Relaxed structures from a DFT study of interstitial Mg in HfO2 (P42/nmc)

They can include metastable forms and reference structures, such as a clean host or a free molecule. Learned potentials proposed many of the starting structures, and made any amorphous part.

A periodic cell (Hf20MgO40, charge +2), relaxed in r2SCAN:
61
Lattice="3.5764 7.1528 -5.2019 3.5764 7.1528 5.2019 7.1528 -3.5764 -5.2019" pbc="T T T"
O 9.781 2.68 -7.984
O 7.98 4.444 -7.523
Hf 9.777 4.453 -6.512
Hf 6.244 4.534 -6.44
O 6.225 6.449 -5.675
O 6.275 2.65 -5.431
O 9.803 2.692 -5.428
O 9.848 6.196 -5.37
O 13.439 9.772 -5.41
O 4.546 4.451 -4.957
O 8.128 0.844 -4.907
O 7.956 4.494 -4.919
O 11.539 8.085 -4.922
O 8.2 8.022 -4.773
Mg 6.251 8.023 -4.322
Hf 8.041 2.675 -3.964
Hf 11.638 6.278 -3.989
Hf 4.59 2.656 -3.921
Hf 4.3 6.132 -3.861
Hf 8.186 9.937 -3.878
Hf 7.83 -0.846 -3.771
Hf 8.251 6.182 -3.769
Hf 11.61 9.826 -3.828
O 6.225 6.449 -3.1
O 6.274 9.585 -3.096
O 2.7 2.643 -3.033
O 6.113 -0.932 -2.762
O 9.739 2.589 -2.829
O 6.338 2.728 -2.831
O 9.967 6.243 -2.761
O 9.856 9.785 -2.791
O 4.571 0.967 -2.387
O 4.466 4.491 -2.354
O 8.034 11.562 -2.355
O 8.004 0.718 -2.287
O 8.078 4.588 -2.303
O 11.665 8.023 -2.314
O 8.088 7.918 -2.24
O 4.408 8.1 -2.242
Hf 2.676 0.88 -1.792
Hf 6.269 4.416 -1.342
Hf 6.248 8.033 -1.265
Hf 9.865 8.036 -1.309
Hf 6.236 11.659 -1.329
Hf 6.236 0.862 -1.182
Hf 2.677 4.385 -1.237
Hf 9.845 4.48 -1.182
O 2.719 2.464 -0.469
O 6.312 6.183 -0.395
O 6.19 9.883 -0.398
O 6.209 2.725 -0.218
O 9.812 6.292 -0.167
O 4.372 4.468 0.245
O 8.11 4.409 0.273
O 4.557 8.011 0.296
O 7.951 8.058 0.289
O 0.73 0.887 0.429
Hf 8.016 6.219 1.21
Hf 4.333 6.263 1.282
O 6.224 6.259 2.17
O 4.358 7.924 2.825

A periodic cell (Hf20MgO40), relaxed in r2SCAN:
61
Lattice="3.5764 7.1528 -5.2019 3.5764 7.1528 5.2019 7.1528 -3.5764 -5.2019" pbc="T T T"
O 10.043 2.955 -7.965
O 8.102 4.467 -7.587
Hf 6.256 4.416 -6.641
Hf 9.919 4.5 -6.492
O 6.526 2.62 -5.713
O 6.209 6.124 -5.554
O 9.838 2.696 -5.463
O 13.545 9.793 -5.475
O 9.803 6.338 -5.435
O 4.641 4.203 -5.153
O 8.082 0.842 -5.056
O 11.429 8.254 -5.147
O 8.146 4.444 -5.018
O 4.726 8.035 -4.661
O 7.75 7.996 -4.682
Hf 7.965 2.631 -4.077
Hf 4.386 5.884 -4.069
Hf 11.662 6.59 -3.963
Hf 7.949 -0.794 -3.923
Hf 8.15 6.095 -3.94
Hf 4.251 2.728 -3.767
Hf 11.878 9.764 -3.808
Mg 6.238 8.019 -3.414
O 9.829 9.844 -3.076
O 6.291 10.002 -3.068
O 6.226 2.605 -3.049
O 6.204 6.093 -2.997
O 9.679 2.601 -2.858
O 6.256 -0.953 -2.849
O 2.498 2.345 -2.829
O 9.865 6.272 -2.833
O 8.004 0.818 -2.456
O 8.018 11.652 -2.454
O 4.466 4.374 -2.421
O 8.031 4.477 -2.42
O 11.557 8.108 -2.39
O 4.426 0.772 -2.227
O 7.835 7.995 -2.117
O 4.718 8.28 -2.051
Hf 6.261 0.914 -1.413
Hf 2.664 4.521 -1.393
Hf 6.236 4.495 -1.383
Hf 6.224 11.618 -1.431
Hf 2.633 0.846 -1.262
Hf 9.717 4.428 -1.299
Hf 9.733 7.996 -1.338
Hf 6.254 8.05 -0.755
O 5.883 2.689 -0.527
O 2.817 2.747 -0.418
O 6.462 6.165 -0.247
O 9.836 6.204 -0.239
O 6.155 9.96 -0.199
O 4.509 4.667 0.14
O 8.081 4.317 0.208
O 8.07 8.084 0.421
O 4.482 8.089 0.487
Hf 4.531 2.901 1.084
Hf 8.024 6.122 1.33
Hf 4.336 6.296 1.433
O 6.241 6.183 2.264
O 4.365 7.704 3.123

A periodic cell (Hf20MgO40, charge +1, atomic moments summing to 0.7 μB), relaxed in r2SCAN:
61
Lattice="3.5764 7.1528 -5.2019 3.5764 7.1528 5.2019 7.1528 -3.5764 -5.2019" pbc="T T T"
O 10.001 2.892 -7.999
O 8.078 4.436 -7.606
Hf 6.267 4.412 -6.585
Hf 9.907 4.494 -6.532
O 6.481 2.601 -5.656
O 6.189 6.152 -5.554
O 9.829 2.731 -5.458
O 13.535 9.767 -5.487
O 9.795 6.304 -5.446
O 4.632 4.217 -5.104
O 11.439 8.209 -5.093
O 8.109 0.859 -5.035
O 8.08 4.445 -5.043
O 4.715 8.038 -4.675
O 7.78 7.996 -4.694
Hf 7.984 2.652 -4.053
Hf 4.404 5.925 -4.086
Hf 11.629 6.516 -3.963
Hf 7.921 -0.791 -3.923
Hf 8.141 6.09 -3.949
Hf 4.331 2.663 -3.768
Hf 11.812 9.789 -3.817
Mg 6.244 8.034 -3.441
O 6.278 10.009 -3.065
O 6.249 2.669 -2.991
O 6.206 6.1 -3.004
O 9.832 9.771 -3.023
O 6.225 -0.961 -2.855
O 2.536 2.41 -2.864
O 9.712 2.583 -2.87
O 9.854 6.287 -2.851
O 8.056 11.634 -2.45
O 7.982 0.82 -2.436
O 4.406 4.385 -2.441
O 8.044 4.475 -2.429
O 11.633 8.08 -2.4
O 4.451 0.863 -2.233
O 7.837 8.017 -2.127
O 4.696 8.259 -2.077
Hf 6.234 11.598 -1.477
Hf 6.261 0.913 -1.363
Hf 6.212 4.486 -1.421
Hf 9.753 8.01 -1.377
Hf 2.641 0.864 -1.294
Hf 9.729 4.418 -1.298
Hf 2.672 4.526 -1.286
Hf 6.253 8.058 -0.779
O 5.933 2.706 -0.469
O 2.819 2.728 -0.401
O 9.861 6.21 -0.259
O 6.397 6.161 -0.247
O 6.167 9.972 -0.195
O 4.465 4.645 0.144
O 8.079 4.334 0.196
O 8.064 8.047 0.409
O 4.494 8.087 0.475
Hf 4.54 2.888 1.114
Hf 8.015 6.114 1.301
Hf 4.38 6.294 1.426
O 6.265 6.227 2.286
O 4.372 7.758 3.087

A periodic cell (Hf20MgO40, charge -1, atomic moments summing to 0.7 μB), relaxed in r2SCAN:
61
Lattice="3.5764 7.1528 -5.2019 3.5764 7.1528 5.2019 7.1528 -3.5764 -5.2019" pbc="T T T"
O 10.086 2.966 -7.98
O 8.16 4.495 -7.598
Hf 6.273 4.393 -6.672
Hf 9.952 4.485 -6.453
O 6.622 2.601 -5.807
O 9.795 2.661 -5.505
O 6.217 6.106 -5.542
O 13.564 9.781 -5.477
O 9.756 6.384 -5.435
O 11.381 8.314 -5.165
O 8.061 0.787 -5.061
O 4.678 4.129 -5.137
O 8.15 4.445 -5.016
O 7.712 8 -4.654
O 4.794 8 -4.599
Hf 7.96 2.611 -4.12
Hf 4.417 5.831 -4.083
Hf 11.615 6.641 -3.987
Hf 7.962 -0.835 -3.887
Hf 8.134 6.093 -3.945
Hf 4.184 2.616 -3.753
Hf 11.897 9.801 -3.81
Mg 6.251 8.011 -3.289
O 9.868 10.045 -3.18
O 6.209 2.512 -3.115
O 6.195 6.077 -2.971
O 6.315 9.998 -3.021
O 6.239 -0.861 -2.854
O 9.694 2.634 -2.891
O 9.859 6.208 -2.814
O 2.394 2.473 -2.716
O 8.032 0.834 -2.468
O 4.457 4.325 -2.441
O 7.981 4.435 -2.441
O 11.487 8.17 -2.427
O 8.006 11.67 -2.447
O 4.358 0.825 -2.261
O 7.918 7.991 -2.119
O 4.69 8.362 -1.995
Hf 6.258 0.934 -1.47
Hf 2.624 4.473 -1.465
Hf 6.231 11.621 -1.463
Hf 9.692 4.373 -1.359
Hf 6.206 4.528 -1.36
Hf 9.753 7.894 -1.255
Hf 2.614 0.869 -1.19
Hf 6.323 8.107 -0.673
O 5.806 2.691 -0.594
O 2.811 2.759 -0.359
O 9.922 6.082 -0.228
O 6.426 6.195 -0.213
O 6.104 10.033 -0.172
O 4.508 4.683 0.135
O 8.054 4.325 0.162
O 8.309 8.047 0.356
O 4.37 8.123 0.499
Hf 4.527 2.918 1.081
Hf 8.014 6.123 1.333
Hf 4.382 6.319 1.423
O 6.255 6.107 2.282
O 4.394 7.659 3.155

A periodic cell (Hf20MgO40, charge -2), relaxed in r2SCAN:
61
Lattice="3.5764 7.1528 -5.2019 3.5764 7.1528 5.2019 7.1528 -3.5764 -5.2019" pbc="T T T"
O 9.957 2.96 -8.209
O 8.099 1.227 -7.41
O 7.995 4.124 -7.41
Hf 9.917 4.359 -6.655
Hf 6.373 4.555 -6.354
Hf 9.831 7.904 -6.204
O 6.598 2.63 -5.607
O 9.495 2.731 -5.607
O 13.431 9.726 -5.601
O 6.003 6.479 -5.504
O 9.834 6.057 -5.272
O 8.329 0.77 -4.804
O 7.774 4.592 -4.804
O 8.183 7.95 -4.796
O 11.331 7.981 -4.742
Hf 4.354 6.02 -4.135
Hf 8.048 2.677 -4.021
Hf 11.627 6.006 -4.004
Mg 6.258 8.049 -3.907
Hf 4.225 2.686 -3.811
Hf 11.623 9.836 -3.794
Hf 7.807 -0.779 -3.679
Hf 8.284 6.142 -3.677
O 9.904 2.388 -3.073
O 6.197 2.985 -3.076
O 6.165 6.122 -3.019
O 9.712 9.548 -3.012
O 6.354 9.974 -3.022
O 2.449 2.824 -2.693
O 6.066 -0.937 -2.598
O 10.027 6.294 -2.607
O 4.271 4.477 -2.536
O 8.253 11.617 -2.536
O 4.588 1.07 -2.416
O 7.829 7.788 -2.308
O 4.69 8.304 -2.304
O 7.94 0.88 -2.216
O 8.156 4.491 -2.212
Hf 2.691 0.894 -1.683
Hf 6.118 4.479 -1.606
Hf 6.402 11.616 -1.608
Hf 9.753 8.157 -1.457
Hf 2.573 4.386 -1.155
Hf 9.846 4.61 -1.007
Hf 6.26 8.044 -0.928
O 6.243 2.79 -0.399
O 2.94 2.463 -0.305
O 6.435 6.146 -0.194
O 6.086 9.944 -0.199
O 9.845 6.459 -0.08
O 4.431 4.663 -0.007
O 8.087 11.432 -0.01
O 4.328 7.806 0.085
O 8.191 8.288 0.077
O 0.755 0.985 0.415
O 8.349 4.536 0.463
Hf 4.587 2.921 1.065
Hf 8.058 6.514 1.196
Hf 4.733 6.255 1.395
O 6.508 6.114 2.513
O 4.367 7.873 2.79

A periodic cell (Hf20MgO40, charge +2), relaxed in HSE06:
61
Lattice="3.5764 7.1528 -5.2019 3.5764 7.1528 5.2019 7.1528 -3.5764 -5.2019" pbc="T T T"
O 9.783 2.677 -7.968
O 7.984 4.444 -7.545
Hf 9.778 4.452 -6.516
Hf 6.245 4.536 -6.442
O 6.219 6.447 -5.65
O 6.277 2.649 -5.415
O 9.8 2.691 -5.41
O 9.851 6.196 -5.358
O 13.436 9.771 -5.395
O 4.543 4.452 -4.974
O 8.125 0.846 -4.924
O 7.956 4.491 -4.935
O 11.541 8.085 -4.944
O 8.194 8.021 -4.788
Mg 6.252 8.023 -4.314
Hf 8.039 2.674 -3.962
Hf 11.639 6.279 -3.991
Hf 4.586 2.656 -3.925
Hf 4.301 6.132 -3.861
Hf 8.187 9.938 -3.877
Hf 7.831 -0.847 -3.769
Hf 8.251 6.181 -3.769
Hf 11.609 9.825 -3.826
O 6.226 6.449 -3.085
O 6.274 9.587 -3.082
O 2.699 2.646 -3.014
O 9.741 2.598 -2.812
O 6.334 2.723 -2.814
O 9.855 9.789 -2.776
O 6.113 -0.929 -2.746
O 9.966 6.241 -2.743
O 4.563 0.963 -2.407
O 4.469 4.485 -2.369
O 8.029 11.57 -2.37
O 8.008 0.729 -2.301
O 8.073 4.581 -2.314
O 8.094 7.922 -2.259
O 11.662 8.025 -2.338
O 4.403 8.099 -2.263
Hf 2.676 0.88 -1.778
Hf 6.266 4.412 -1.333
Hf 6.248 8.032 -1.273
Hf 9.866 8.037 -1.314
Hf 6.238 11.661 -1.322
Hf 6.232 0.862 -1.185
Hf 2.673 4.382 -1.237
Hf 9.847 4.478 -1.184
O 2.722 2.465 -0.444
O 6.311 6.182 -0.379
O 6.192 9.883 -0.38
O 6.213 2.723 -0.202
O 9.809 6.292 -0.154
O 4.376 4.467 0.227
O 8.108 4.408 0.254
O 4.555 8.012 0.278
O 7.952 8.057 0.272
O 0.738 0.888 0.413
Hf 8.015 6.218 1.208
Hf 4.338 6.261 1.28
O 6.227 6.256 2.19
O 4.364 7.929 2.806

A periodic cell (Hf20MgO40, charge +1, net moment 1 μB), relaxed in HSE06:
61
Lattice="3.5764 7.1528 -5.2019 3.5764 7.1528 5.2019 7.1528 -3.5764 -5.2019" pbc="T T T"
O 10.004 2.882 -7.984
O 8.081 4.433 -7.621
Hf 6.269 4.411 -6.584
Hf 9.913 4.492 -6.531
O 6.469 2.604 -5.634
O 6.19 6.145 -5.536
O 13.533 9.778 -5.48
O 9.83 2.728 -5.435
O 9.797 6.31 -5.432
O 4.613 4.217 -5.119
O 8.081 4.449 -5.058
O 11.455 8.205 -5.109
O 8.105 0.858 -5.048
O 4.71 8.035 -4.689
O 7.775 7.997 -4.708
Hf 7.986 2.654 -4.055
Hf 4.405 5.923 -4.086
Hf 8.14 6.093 -3.95
Hf 11.63 6.517 -3.962
Hf 7.921 -0.793 -3.924
Hf 4.33 2.659 -3.769
Hf 11.818 9.787 -3.821
Mg 6.238 8.031 -3.45
O 6.279 10.003 -3.053
O 6.249 2.675 -2.974
O 6.203 6.106 -2.988
O 9.834 9.76 -3.003
O 2.538 2.425 -2.851
O 9.712 2.587 -2.852
O 6.228 -0.96 -2.837
O 9.854 6.287 -2.837
O 7.984 0.827 -2.454
O 8.057 11.636 -2.463
O 4.407 4.383 -2.447
O 8.046 4.477 -2.444
O 11.631 8.082 -2.404
O 4.454 0.867 -2.251
O 7.834 8.006 -2.151
O 4.697 8.262 -2.098
Hf 6.235 11.595 -1.476
Hf 6.268 0.91 -1.371
Hf 6.219 4.484 -1.416
Hf 9.744 8.015 -1.381
Hf 2.643 0.861 -1.289
Hf 9.725 4.429 -1.305
Hf 2.674 4.524 -1.277
Hf 6.251 8.05 -0.793
O 5.94 2.699 -0.46
O 2.813 2.731 -0.381
O 6.394 6.161 -0.227
O 9.851 6.213 -0.244
O 6.169 9.96 -0.184
O 4.468 4.644 0.131
O 8.072 4.335 0.179
O 8.066 8.049 0.389
O 4.492 8.088 0.458
Hf 4.543 2.885 1.117
Hf 8.017 6.113 1.305
Hf 4.381 6.295 1.43
O 6.267 6.232 2.304
O 4.371 7.767 3.075

A periodic cell (Hf20MgO40), relaxed in HSE06:
61
Lattice="3.5764 7.1528 -5.2019 3.5764 7.1528 5.2019 7.1528 -3.5764 -5.2019" pbc="T T T"
O 10.044 2.942 -7.952
O 8.108 4.462 -7.602
Hf 6.257 4.415 -6.642
Hf 9.927 4.501 -6.486
O 6.518 2.623 -5.695
O 6.212 6.117 -5.532
O 13.546 9.802 -5.472
O 9.837 2.691 -5.446
O 9.806 6.347 -5.42
O 4.626 4.203 -5.163
O 11.448 8.254 -5.163
O 8.074 0.839 -5.07
O 8.145 4.448 -5.035
O 4.725 8.029 -4.672
O 7.747 7.999 -4.692
Hf 7.967 2.632 -4.08
Hf 4.388 5.879 -4.067
Hf 11.664 6.596 -3.962
Hf 7.948 -0.796 -3.926
Hf 8.148 6.096 -3.942
Hf 4.247 2.725 -3.771
Hf 11.883 9.764 -3.813
Mg 6.235 8.018 -3.421
O 9.834 9.839 -3.058
O 6.289 9.998 -3.057
O 6.224 2.609 -3.033
O 6.202 6.1 -2.979
O 6.26 -0.955 -2.831
O 2.498 2.358 -2.818
O 9.681 2.604 -2.843
O 9.864 6.27 -2.818
O 8.004 0.824 -2.473
O 8.017 11.651 -2.464
O 4.473 4.371 -2.421
O 8.031 4.474 -2.439
O 11.548 8.111 -2.391
O 4.427 0.775 -2.243
O 7.835 7.994 -2.138
O 4.717 8.279 -2.07
Hf 6.266 0.914 -1.422
Hf 2.663 4.518 -1.391
Hf 6.243 4.493 -1.376
Hf 6.223 11.616 -1.438
Hf 2.634 0.844 -1.255
Hf 9.713 4.437 -1.31
Hf 9.723 7.998 -1.337
Hf 6.254 8.042 -0.772
O 5.887 2.682 -0.517
O 2.813 2.75 -0.4
O 6.458 6.166 -0.223
O 9.826 6.204 -0.224
O 6.155 9.949 -0.195
O 4.513 4.667 0.128
O 8.072 4.316 0.189
O 8.073 8.086 0.402
O 4.481 8.091 0.474
Hf 4.534 2.901 1.091
Hf 8.026 6.124 1.338
Hf 4.338 6.295 1.436
O 6.242 6.186 2.284
O 4.365 7.71 3.114

A periodic cell (Hf20MgO40, charge +1, net moment 1 μB), relaxed in HSE06:
61
Lattice="3.5764 7.1528 -5.2019 3.5764 7.1528 5.2019 7.1528 -3.5764 -5.2019" pbc="T T T"
O 9.875 2.683 -7.987
O 7.981 4.242 -7.412
Hf 9.784 4.416 -6.482
Hf 6.194 4.526 -6.499
O 6.045 6.39 -5.69
O 9.776 2.632 -5.382
O 6.305 2.691 -5.378
O 13.429 9.815 -5.389
O 9.893 6.182 -5.332
O 4.432 4.396 -5
O 8.089 0.796 -4.881
O 7.996 4.524 -4.868
O 11.582 8.068 -4.883
O 8.192 7.97 -4.826
Mg 6.248 8.03 -4.477
Hf 11.697 6.158 -4.05
Hf 8.041 2.656 -4.01
Hf 4.642 2.683 -3.861
Hf 4.36 6.125 -3.927
Hf 8.133 9.938 -3.928
Hf 7.759 -0.886 -3.708
Hf 8.307 6.212 -3.709
Hf 11.614 9.824 -3.732
O 6.239 6.536 -3.142
O 6.253 9.523 -3.148
O 2.711 2.84 -2.979
O 9.691 2.585 -2.779
O 6.391 2.749 -2.774
O 9.774 9.786 -2.787
O 6.015 -1.006 -2.718
O 10.051 6.318 -2.717
O 4.604 0.966 -2.452
O 4.57 4.527 -2.385
O 7.929 11.525 -2.383
O 7.975 0.66 -2.251
O 8.111 7.905 -2.278
O 4.385 8.146 -2.28
O 8.095 4.679 -2.237
O 11.67 8.211 -2.232
Hf 2.677 0.87 -1.893
Hf 6.25 8.034 -1.375
Hf 2.725 4.377 -1.301
Hf 6.314 4.394 -1.252
Hf 9.867 8.071 -1.289
Hf 6.184 11.673 -1.258
Hf 6.232 0.83 -1.138
Hf 9.845 4.511 -1.141
O 2.89 2.512 -0.499
O 6.399 6.242 -0.411
O 6.072 9.828 -0.426
O 6.218 2.675 -0.185
O 9.752 6.311 -0.128
O 4.486 4.511 0.203
O 4.458 7.913 0.207
O 8.02 8.165 0.197
O 8.061 4.427 0.329
O 0.73 0.939 0.375
Hf 7.949 6.349 1.148
Hf 4.294 6.232 1.336
O 6.219 6.045 2.236
O 4.328 7.934 2.76

A periodic cell (Hf20MgO40, charge -1, net moment 1 μB), relaxed in HSE06:
61
Lattice="3.5764 7.1528 -5.2019 3.5764 7.1528 5.2019 7.1528 -3.5764 -5.2019" pbc="T T T"
O 10.088 2.951 -7.966
O 8.163 4.489 -7.614
Hf 6.273 4.389 -6.672
Hf 9.958 4.487 -6.451
O 6.617 2.601 -5.795
O 9.798 2.658 -5.484
O 6.22 6.098 -5.523
O 13.566 9.789 -5.475
O 9.761 6.392 -5.421
O 11.403 8.311 -5.181
O 8.051 0.781 -5.075
O 4.664 4.128 -5.147
O 8.15 4.45 -5.033
O 7.71 8.001 -4.666
O 4.79 7.995 -4.609
Hf 7.962 2.61 -4.126
Hf 4.418 5.827 -4.081
Hf 11.619 6.645 -3.984
Hf 7.959 -0.839 -3.888
Hf 8.132 6.096 -3.948
Hf 11.904 9.801 -3.816
Hf 4.183 2.618 -3.746
Mg 6.246 8.011 -3.295
O 9.871 10.035 -3.168
O 6.208 2.52 -3.101
O 6.19 6.085 -2.954
O 6.314 9.993 -3.011
O 9.695 2.636 -2.876
O 6.238 -0.865 -2.837
O 9.86 6.205 -2.801
O 2.395 2.483 -2.702
O 8.036 0.84 -2.487
O 7.981 4.436 -2.46
O 8.005 11.673 -2.459
O 4.463 4.324 -2.442
O 11.481 8.172 -2.43
O 4.36 0.834 -2.271
O 7.913 7.989 -2.137
O 4.69 8.367 -2.013
Hf 6.267 0.935 -1.478
Hf 2.624 4.474 -1.463
Hf 6.233 11.616 -1.467
Hf 9.687 4.382 -1.368
Hf 6.214 4.523 -1.356
Hf 9.744 7.895 -1.257
Hf 2.615 0.866 -1.183
Hf 6.319 8.096 -0.686
O 5.811 2.684 -0.584
O 2.805 2.763 -0.345
O 9.903 6.082 -0.212
O 6.428 6.191 -0.196
O 6.111 10.019 -0.166
O 8.045 4.324 0.145
O 4.514 4.684 0.123
O 8.299 8.058 0.347
O 4.372 8.124 0.481
Hf 4.528 2.917 1.084
Hf 8.013 6.124 1.339
Hf 4.386 6.321 1.427
O 6.258 6.116 2.303
O 4.393 7.665 3.15

A periodic cell (Hf20MgO40, charge -2), relaxed in HSE06:
61
Lattice="3.5764 7.1528 -5.2019 3.5764 7.1528 5.2019 7.1528 -3.5764 -5.2019" pbc="T T T"
O 9.962 2.952 -8.201
O 8.106 1.224 -7.424
O 7.989 4.128 -7.422
Hf 9.92 4.362 -6.661
Hf 6.368 4.557 -6.348
Hf 9.833 7.902 -6.198
O 6.595 2.623 -5.593
O 9.498 2.737 -5.593
O 13.42 9.724 -5.585
O 6.014 6.476 -5.482
O 9.838 6.056 -5.25
O 8.321 0.765 -4.814
O 7.781 4.594 -4.813
O 8.186 7.95 -4.802
O 11.341 7.977 -4.755
Hf 4.355 6.016 -4.144
Hf 8.049 2.675 -4.017
Hf 11.634 6 -4.006
Mg 6.256 8.049 -3.908
Hf 4.217 2.678 -3.81
Hf 11.624 9.836 -3.798
Hf 7.8 -0.779 -3.67
Hf 8.289 6.143 -3.671
O 9.909 2.398 -3.06
O 6.192 2.976 -3.062
O 6.166 6.119 -3.011
O 9.709 9.558 -3.003
O 6.355 9.977 -3.014
O 2.448 2.812 -2.674
O 6.056 -0.934 -2.582
O 4.273 4.471 -2.557
O 10.034 6.288 -2.593
O 8.251 11.623 -2.557
O 4.588 1.067 -2.419
O 7.831 7.797 -2.331
O 4.689 8.293 -2.328
O 7.937 0.891 -2.229
O 8.158 4.482 -2.228
Hf 2.692 0.893 -1.661
Hf 6.119 4.477 -1.609
Hf 6.401 11.619 -1.613
Hf 9.753 8.152 -1.464
Hf 2.579 4.387 -1.149
Hf 9.844 4.607 -1.002
Hf 6.258 8.042 -0.949
O 6.253 2.79 -0.385
O 2.93 2.466 -0.282
O 6.432 6.148 -0.19
O 6.089 9.942 -0.197
O 9.839 6.457 -0.062
O 4.436 4.672 -0.023
O 8.082 11.423 -0.025
O 4.34 7.807 0.067
O 8.179 8.29 0.056
O 0.751 0.986 0.405
O 8.339 4.541 0.45
Hf 4.589 2.928 1.057
Hf 8.051 6.523 1.195
Hf 4.739 6.262 1.394
O 6.508 6.127 2.531
O 4.369 7.876 2.785

A periodic cell (Hf20MgO40, charge +2), relaxed in DD-RSH-CAM:
61
Lattice="3.5764 7.1528 -5.2019 3.5764 7.1528 5.2019 7.1528 -3.5764 -5.2019" pbc="T T T"
O 9.783 2.679 -7.973
O 7.982 4.443 -7.539
Hf 9.778 4.454 -6.516
Hf 6.245 4.534 -6.439
O 6.219 6.449 -5.656
O 6.277 2.647 -5.417
O 9.8 2.693 -5.412
O 9.849 6.197 -5.359
O 13.438 9.773 -5.398
O 4.544 4.453 -4.968
O 8.124 0.846 -4.919
O 7.957 4.491 -4.93
O 11.54 8.085 -4.939
O 8.188 8.021 -4.782
Mg 6.252 8.024 -4.323
Hf 8.039 2.674 -3.963
Hf 11.638 6.278 -3.992
Hf 4.585 2.654 -3.925
Hf 4.302 6.135 -3.861
Hf 8.186 9.934 -3.877
Hf 7.834 -0.849 -3.767
Hf 8.248 6.183 -3.767
Hf 11.61 9.824 -3.825
O 6.225 6.461 -3.095
O 6.275 9.575 -3.092
O 2.698 2.64 -3.018
O 6.115 -0.93 -2.752
O 9.741 2.595 -2.817
O 6.334 2.727 -2.819
O 9.855 9.787 -2.782
O 9.964 6.243 -2.749
O 4.563 0.964 -2.403
O 4.469 4.488 -2.366
O 8.029 11.567 -2.366
O 8.008 0.726 -2.296
O 8.073 4.584 -2.309
O 8.095 7.921 -2.254
O 11.664 8.025 -2.332
O 4.402 8.101 -2.257
Hf 2.676 0.88 -1.78
Hf 6.266 4.409 -1.331
Hf 6.248 8.032 -1.274
Hf 9.867 8.035 -1.314
Hf 6.238 11.663 -1.321
Hf 6.231 0.861 -1.184
Hf 2.674 4.384 -1.235
Hf 9.848 4.479 -1.183
O 2.722 2.463 -0.451
O 6.313 6.181 -0.386
O 6.19 9.884 -0.387
O 6.211 2.721 -0.204
O 9.811 6.29 -0.156
O 4.374 4.466 0.233
O 8.109 4.408 0.259
O 4.555 8.012 0.282
O 7.952 8.057 0.275
O 0.744 0.889 0.419
Hf 8.017 6.218 1.207
Hf 4.339 6.262 1.281
O 6.229 6.263 2.185
O 4.364 7.928 2.81

A periodic cell (Hf20MgO40, charge +1, net moment 1 μB), relaxed in DD-RSH-CAM:
61
Lattice="3.5764 7.1528 -5.2019 3.5764 7.1528 5.2019 7.1528 -3.5764 -5.2019" pbc="T T T"
O 9.996 2.884 -7.99
O 8.076 4.436 -7.619
Hf 6.265 4.412 -6.582
Hf 9.909 4.489 -6.537
O 6.469 2.603 -5.637
O 6.189 6.146 -5.542
O 13.532 9.779 -5.484
O 9.829 2.728 -5.441
O 9.794 6.306 -5.437
O 4.615 4.224 -5.111
O 8.08 4.448 -5.053
O 11.451 8.199 -5.102
O 8.106 0.86 -5.043
O 4.723 8.038 -4.681
O 7.764 7.996 -4.699
Hf 7.988 2.654 -4.057
Hf 4.404 5.931 -4.085
Hf 8.138 6.093 -3.952
Hf 11.633 6.51 -3.96
Hf 7.925 -0.792 -3.923
Hf 4.336 2.662 -3.769
Hf 11.81 9.786 -3.822
Mg 6.239 8.031 -3.443
O 6.279 9.996 -3.057
O 6.252 2.675 -2.976
O 6.204 6.11 -2.996
O 9.829 9.763 -3.005
O 2.544 2.424 -2.855
O 9.714 2.586 -2.856
O 6.23 -0.961 -2.843
O 9.852 6.291 -2.844
O 7.986 0.824 -2.45
O 8.055 11.635 -2.461
O 4.411 4.387 -2.445
O 8.045 4.481 -2.44
O 11.629 8.081 -2.403
O 4.457 0.87 -2.243
O 7.832 8.004 -2.145
O 4.699 8.256 -2.095
Hf 6.236 11.595 -1.476
Hf 6.272 0.909 -1.37
Hf 6.219 4.485 -1.417
Hf 9.745 8.015 -1.382
Hf 2.644 0.863 -1.289
Hf 9.725 4.429 -1.306
Hf 2.674 4.524 -1.277
Hf 6.251 8.049 -0.793
O 5.94 2.7 -0.463
O 2.815 2.733 -0.386
O 6.396 6.16 -0.23
O 9.855 6.214 -0.248
O 6.169 9.957 -0.188
O 4.466 4.642 0.135
O 8.079 4.338 0.184
O 8.056 8.049 0.395
O 4.498 8.083 0.458
Hf 4.54 2.882 1.114
Hf 8.017 6.114 1.306
Hf 4.383 6.293 1.432
O 6.267 6.231 2.301
O 4.371 7.768 3.078

A periodic cell (Hf20MgO40), relaxed in DD-RSH-CAM:
61
Lattice="3.5764 7.1528 -5.2019 3.5764 7.1528 5.2019 7.1528 -3.5764 -5.2019" pbc="T T T"
O 10.033 2.943 -7.958
O 8.103 4.465 -7.6
Hf 6.253 4.416 -6.64
Hf 9.923 4.497 -6.492
O 6.516 2.622 -5.697
O 9.836 2.692 -5.45
O 6.212 6.119 -5.539
O 13.543 9.804 -5.476
O 9.804 6.342 -5.425
O 4.628 4.212 -5.156
O 11.443 8.245 -5.157
O 8.072 0.841 -5.064
O 8.145 4.446 -5.031
O 4.738 8.033 -4.666
O 7.738 7.998 -4.684
Hf 7.969 2.633 -4.081
Hf 4.385 5.888 -4.066
Hf 11.668 6.587 -3.96
Hf 7.951 -0.795 -3.923
Hf 8.145 6.096 -3.944
Hf 4.254 2.728 -3.773
Hf 11.873 9.763 -3.817
Mg 6.236 8.018 -3.416
O 9.829 9.842 -3.058
O 6.288 9.991 -3.062
O 6.227 2.609 -3.033
O 6.203 6.105 -2.988
O 6.261 -0.955 -2.836
O 2.507 2.357 -2.822
O 9.684 2.603 -2.847
O 9.86 6.273 -2.825
O 8.007 0.822 -2.469
O 8.014 11.651 -2.462
O 4.476 4.376 -2.42
O 8.029 4.478 -2.434
O 11.547 8.108 -2.39
O 4.431 0.776 -2.235
O 7.833 7.993 -2.133
O 4.719 8.272 -2.07
Hf 6.269 0.912 -1.42
Hf 2.663 4.519 -1.389
Hf 6.241 4.496 -1.376
Hf 6.223 11.615 -1.436
Hf 2.636 0.847 -1.256
Hf 9.711 4.437 -1.311
Hf 9.725 7.997 -1.338
Hf 6.255 8.041 -0.772
O 5.889 2.683 -0.518
O 2.815 2.753 -0.405
O 6.459 6.166 -0.226
O 9.83 6.204 -0.228
O 6.157 9.946 -0.198
O 4.513 4.663 0.134
O 8.078 4.32 0.193
O 8.065 8.085 0.406
O 4.488 8.085 0.472
Hf 4.532 2.898 1.088
Hf 8.025 6.126 1.339
Hf 4.342 6.293 1.438
O 6.242 6.185 2.282
O 4.365 7.712 3.116
